Computed properties of Ir2AgCuAl12 (P3m1)

The starting structure is that of IrAl3 (P6_3/mmc), with 1/4 of the Ir replaced by Ag and 1/4 of the Ir replaced by Cu in one ordered arrangement.

Method
r2SCAN: meta-GGA DFT (VASP), gave the structure
PET-MAD-S 1.6: machine-learned potential, relaxed for itself

Computing times, on virtual CPUs of a shared Intel Xeon server
Method | k-points | One run
r2SCAN (VASP) | 8×8×2 | not given
r2SCAN (GPAW) | 8×8×2 | 7.9 min on 8 CPUs
rSCAN (GPAW) | 8×8×2 | 7.3 min on 8 CPUs
PET-MAD-S 1.6 | n/a | under 1 s on 1 CPU
One run is the wall time to compute the 16-atom cell from scratch, at fixed geometry with those k-points, plus any analysis of its bands, orbitals and charges, which differs between methods.

A machine-learned potential finds that this structure, once disturbed, distorts and gains at least 27 meV per atom. The density of states is a broadened average over interpolated bands, and can be 20% or more from the value at the Fermi level itself.

Structure
Trigonal, P3m1 (No. 156), with a = 4.258 Å, c = 16.325 Å
Al 1a (0, 0, 0.1103), 1a (0, 0, 0.3750), 1b (1/3, 2/3, 0.2977), 1c (2/3, 1/3, 0.0359), 1c (2/3, 1/3, 0.2127), 1b (1/3, 2/3, 0.4585), 1a (0, 0, 0.6175), 1a (0, 0, 0.9119), 1b (1/3, 2/3, 0.7809), 1c (2/3, 1/3, 0.5331), 1c (2/3, 1/3, 0.6933), 1b (1/3, 2/3, 0.9828)
Cu 1b (1/3, 2/3, 0.1511)
Ag 1c (2/3, 1/3, 0.8476)
Ir 1c (2/3, 1/3, 0.3776), 1b (1/3, 2/3, 0.6140)

Stability
At 0 K, PET-MAD-S 1.6 finds almost no stiffness against one strain.

Properties
Method | Formation energy (eV/atom) | Volume per atom (Å³) | Density of states within 0.4 eV of E_F (states/eV per atom)
r2SCAN | −0.306 | 16.02 | 0.28
PET-MAD-S 1.6 | −0.315 | 15.83 | n/a

It has no band gap in r2SCAN, and the states at the Fermi level are mainly Al p, Ir d and Al s.